Relaxed structures: La3Cu

Films of La3Cu with (110) faces were cut to different thicknesses. Each has the bulk's composition, and bare surfaces. The in-plane lattice was held at the bulk's, and all atoms relaxed.

La3Cu (P4/mmm), relaxed in r2SCAN:
{"group": "P4/mmm", "cell": {"a": 3.69, "c": 8.975}, "sites": [["Cu", "1b", 0, 0, 0.5], ["La", "1a", 0, 0, 0], ["La", "2h", 0.5, 0.5, 0.3053]]}

La3Cu (P4/mmm), relaxed in PBEsol:
{"group": "P4/mmm", "cell": {"a": 3.62, "c": 8.528}, "sites": [["Cu", "1b", 0, 0, 0.5], ["La", "1a", 0, 0, 0], ["La", "2h", 0.5, 0.5, 0.2955]]}

La3Cu (P4/mmm), relaxed in r2SCAN+SOC:
{"group": "P4/mmm", "cell": {"a": 3.69, "c": 8.988}, "sites": [["Cu", "1b", 0, 0, 0.5], ["La", "1a", 0, 0, 0], ["La", "2h", 0.5, 0.5, 0.3056]]}

The (110) surface of La3Cu (P4/mmm), 5.1 Å film, relaxed in r2SCAN:
8
Lattice="8.976 0 0 0 5.2185 0 0 0 15.5631" pbc="T T F"
La 2.779 0 6.326
La 6.198 0 6.326
La 0 2.609 6.867
Cu 4.488 2.609 6.899
La 0 0 8.696
Cu 4.488 0 8.664
La 2.779 2.609 9.237
La 6.198 2.609 9.237

The (110) surface of La3Cu (P4/mmm), 5.1 Å film, relaxed in PBEsol:
8
Lattice="8.527 0 0 0 5.1199 0 0 0 15.5631" pbc="T T F"
La 2.499 0 6.368
La 6.028 0 6.368
La 0 2.56 6.723
Cu 4.263 2.56 6.954
Cu 4.263 0 8.609
La 0 0 8.84
La 2.499 2.56 9.195
La 6.028 2.56 9.195

The (110) surface of La3Cu (P4/mmm), 5.1 Å film, relaxed in r2SCAN+SOC:
8
Lattice="8.9825 0 0 0 5.2184 0 0 0 15.5631" pbc="T T F"
La 2.782 0 6.326
La 6.201 0 6.326
La 0 2.609 6.867
Cu 4.491 2.609 6.899
La 0 0 8.696
Cu 4.491 0 8.664
La 2.782 2.609 9.237
La 6.201 2.609 9.237

The (110) surface of La3Cu (P4/mmm), 7.7 Å film, relaxed in r2SCAN:
12
Lattice="8.976 0 0 0 5.2185 0 0 0 18.1262" pbc="T T F"
La 2.785 0 6.484
La 6.191 0 6.484
Cu 4.488 2.609 6.695
La 0 2.609 6.775
La 0 0 9.063
Cu 4.488 0 9.063
La 2.67 2.609 9.063
La 6.306 2.609 9.063
La 0 2.609 11.352
Cu 4.488 2.609 11.431
La 2.785 0 11.642
La 6.191 0 11.642

The (110) surface of La3Cu (P4/mmm), 7.7 Å film, relaxed in PBEsol:
12
Lattice="8.527 0 0 0 5.1199 0 0 0 18.1262" pbc="T T F"
La 2.557 0 6.534
La 5.97 0 6.534
Cu 4.263 2.56 6.738
La 0 2.56 6.758
La 0 0 9.063
Cu 4.263 0 9.063
La 2.478 2.56 9.063
La 6.049 2.56 9.063
La 0 2.56 11.368
Cu 4.263 2.56 11.388
La 2.557 0 11.592
La 5.97 0 11.592

The (110) surface of La3Cu (P4/mmm), 7.7 Å film, relaxed in r2SCAN+SOC:
12
Lattice="8.9825 0 0 0 5.2184 0 0 0 18.1262" pbc="T T F"
La 2.788 0 6.482
La 6.194 0 6.482
Cu 4.491 2.609 6.695
La 0 2.609 6.772
La 0 0 9.063
Cu 4.491 0 9.063
La 2.675 2.609 9.063
La 6.308 2.609 9.063
La 0 2.609 11.354
Cu 4.491 2.609 11.432
La 2.788 0 11.644
La 6.194 0 11.644

The (110) surface of La3Cu (P4/mmm), 10.3 Å film, relaxed in r2SCAN:
16
Lattice="8.976 0 0 0 5.2185 0 0 0 20.6893" pbc="T T F"
La 2.745 0 6.389
La 6.231 0 6.389
La 0 2.609 6.788
Cu 4.488 2.609 6.79
Cu 4.488 0 8.74
La 0 0 8.888
La 2.707 2.609 9.165
La 6.269 2.609 9.165
La 2.707 0 11.525
La 6.269 0 11.525
La 0 2.609 11.802
Cu 4.488 2.609 11.949
La 0 0 13.901
Cu 4.488 0 13.899
La 2.745 2.609 14.301
La 6.231 2.609 14.301

The (110) surface of La3Cu (P4/mmm), 10.3 Å film, relaxed in PBEsol:
16
Lattice="8.527 0 0 0 5.1199 0 0 0 20.6893" pbc="T T F"
La 2.555 0 6.415
La 5.972 0 6.415
La 0 2.56 6.848
Cu 4.263 2.56 6.824
Cu 4.263 0 8.769
La 0 0 8.967
La 2.528 2.56 9.191
La 5.999 2.56 9.191
La 2.528 0 11.498
La 5.999 0 11.498
La 0 2.56 11.722
Cu 4.263 2.56 11.92
La 0 0 13.841
Cu 4.263 0 13.865
La 2.555 2.56 14.275
La 5.972 2.56 14.275

The (110) surface of La3Cu (P4/mmm), 10.3 Å film, relaxed in r2SCAN+SOC:
16
Lattice="8.9825 0 0 0 5.2184 0 0 0 20.6893" pbc="T T F"
La 2.749 0 6.39
La 6.234 0 6.39
La 0 2.609 6.786
Cu 4.491 2.609 6.789
Cu 4.491 0 8.742
La 0 0 8.89
La 2.71 2.609 9.164
La 6.273 2.609 9.164
La 2.71 0 11.526
La 6.273 0 11.526
La 0 2.609 11.799
Cu 4.491 2.609 11.947
La 0 0 13.903
Cu 4.491 0 13.9
La 2.749 2.609 14.299
La 6.234 2.609 14.299

The (110) surface of La3Cu (P4/mmm), 12.8 Å film, relaxed in r2SCAN:
20
Lattice="8.976 0 0 0 5.2185 0 0 0 23.2524" pbc="T T F"
La 2.755 0 6.357
La 6.221 0 6.357
La 0 2.609 6.747
Cu 4.488 2.609 6.721
Cu 4.488 0 8.76
La 0 0 8.913
La 2.706 2.609 9.094
La 6.27 2.609 9.094
La 2.84 0 11.626
La 6.136 0 11.626
La 0 2.609 11.626
Cu 4.488 2.609 11.626
La 2.706 2.609 14.158
La 6.27 2.609 14.158
La 0 0 14.339
Cu 4.488 0 14.493
La 0 2.609 16.505
Cu 4.488 2.609 16.532
La 2.755 0 16.895
La 6.221 0 16.895

The (110) surface of La3Cu (P4/mmm), 12.8 Å film, relaxed in PBEsol:
20
Lattice="8.527 0 0 0 5.1199 0 0 0 23.2524" pbc="T T F"
La 2.539 0 6.463
La 5.988 0 6.463
La 0 2.56 6.827
Cu 4.263 2.56 6.783
Cu 4.263 0 8.865
La 0 0 9.083
La 2.502 2.56 9.128
La 6.025 2.56 9.128
La 2.539 0 11.626
La 5.988 0 11.626
La 0 2.56 11.626
Cu 4.263 2.56 11.626
La 2.502 2.56 14.125
La 6.025 2.56 14.125
La 0 0 14.169
Cu 4.263 0 14.388
La 0 2.56 16.425
Cu 4.263 2.56 16.47
La 2.539 0 16.789
La 5.988 0 16.789

The (110) surface of La3Cu (P4/mmm), 12.8 Å film, relaxed in r2SCAN+SOC:
20
Lattice="8.9825 0 0 0 5.2184 0 0 0 23.2524" pbc="T T F"
La 2.759 0 6.355
La 6.223 0 6.355
La 0 2.609 6.748
Cu 4.491 2.609 6.719
Cu 4.491 0 8.759
La 0 0 8.913
La 2.713 2.609 9.094
La 6.27 2.609 9.094
La 2.841 0 11.626
La 6.141 0 11.626
La 0 2.609 11.626
Cu 4.491 2.609 11.626
La 2.713 2.609 14.159
La 6.27 2.609 14.159
La 0 0 14.339
Cu 4.491 0 14.493
La 0 2.609 16.504
Cu 4.491 2.609 16.534
La 2.759 0 16.897
La 6.223 0 16.897
